LiLu4FeO8 (Cmmm)

The starting structure is that of LiLa4NiO8 (Cmmm), with Ni replaced by Fe, and La replaced by Lu.

VASP relaxed the atoms and the lattice in PBE+U, with PBE PAW potentials (Li_sv, O, Fe_pv, Lu_3), a 520 eV cutoff, Gaussian smearing of 0.05 eV, U = 5.3 eV on Fe d and 4×3×3 k-points along the computed cell's own vectors. r2SCAN was run once at that geometry, with no U, from the same starting spins. The spins are collinear and spin–orbit coupling is left out, so no moment has an orbital part. An atom's moment is the part within a sphere round it, so the atoms' moments needn't add up to the cell's. In a test, such moments on V to Ni lay typically 0.2 to 0.4 μB from measured ordered moments. In a test, a search of spin orders like the one below ended with antiparallel spins for three in four known antiferromagnets, and with parallel ones for seven in eight ferromagnets.

Computing times, on virtual CPUs of a shared server
Method | k-points | Work | Runs | Total CPU time
PBE+U (VASP) | 4×3×3 | 1 cell of 28 atoms, relaxed | 8 | 3.7 h
r2SCAN (VASP) | 4×3×3 | 1 cell of 28 atoms, fixed geometry | 1 | 65 min
A total includes any relaxation, mostly from another method's geometry, and further runs for band edges, spin states, other properties or references, whose cells and meshes can differ.

A machine-learned potential finds that the relaxed structure, once disturbed, distorts and gains about 136 meV per atom or more. With the Lu_3 pseudopotential, Lu's bonds to O and F come out up to about 1% shorter than in all-electron runs with the same functional, and volumes up to 4% smaller. The PBE+U formation energy is against the pure elements, each relaxed by the same method but with no U on Fe. It includes the fitted corrections of Wang et al. (2021) that the Materials Project uses: −0.687 eV for each O and −2.256 eV for each Fe. In a test on known compounds, such values lay typically 0.05 eV per atom from measured enthalpies, and over 0.18 in one case of ten. It doesn't show whether the crystal is stable against other compounds.

The crystal is orthorhombic (Cmmm). Its 28-atom cell in POSCAR format:
LiLu4FeO8
1.0
-2.6019 5.819 0
-5.2039 0 -5.1913
-5.2039 0 5.1913
Li O Fe Lu
2 16 2 8
Direct
0 0.75 0.75
0 0.25 0.25
0.3625 0.6594 0.1594
0.629 0.8428 0.8428
0.371 0.6572 0.6572
0.6375 0.3406 0.8406
0 0.5045 0.7518
0 0.4955 0.2482
0 0.7482 0.9955
0 0.2518 0.0045
0.3625 0.1594 0.6594
0.629 0.3428 0.3428
0.371 0.1572 0.1572
0.6375 0.8406 0.3406
0 0.0045 0.2518
0 0.9955 0.7482
0 0.2482 0.4955
0 0.7518 0.5045
0 0.75 0.25
0 0.25 0.75
0.7312 0.5672 0.0672
0.2688 0.4328 0.9328
0.2725 0.9319 0.9319
0.7275 0.5681 0.5681
0.7312 0.0672 0.5672
0.2688 0.9328 0.4328
0.2725 0.4319 0.4319
0.7275 0.0681 0.0681

Spin moments in μB, in the same order of atoms:
PBE+U: 0.00 0.00 0.07 0.00 0.00 −0.07 −0.11 0.11 0.11 −0.11 −0.07 0.00 0.00 0.07 0.11 −0.11 −0.11 0.11 4.22 −4.22 0.02 −0.02 0.00 0.00 −0.02 0.02 0.00 0.00
r2SCAN: 0.00 0.00 0.09 0.00 0.00 −0.09 −0.13 0.13 0.13 −0.13 −0.09 0.00 0.00 0.09 0.13 −0.13 −0.13 0.13 4.04 −4.04 0.02 −0.02 0.00 0.00 −0.02 0.02 0.00 0.00

Net spin moment of the 28-atom cell: PBE+U gives 0.00 μB, r2SCAN gives 0.00 μB
Formation energy: PBE+U gives −3.196 eV/atom
Volume: PBE+U gives 11.23 Å³ per atom

In PBE+U the state given has antiparallel spins that cancel, and a gap at the computed k-points. Its spins started with sizes of 5 μB on Fe. The cell was doubled to hold this order. The crystal was first relaxed from a start with parallel spins, and two other patterns of signs were then tried at that geometry. The lower lay 9 meV per atom of Fe below the first state, so it was relaxed in its turn and is the one given. The first had parallel spins, with a net moment of 10.00 μB for this cell. So small a difference leaves the true order open. The relaxation kept the symmetry of the atoms and their starting spins. Any distortions of under 0.02 Å were then averaged out.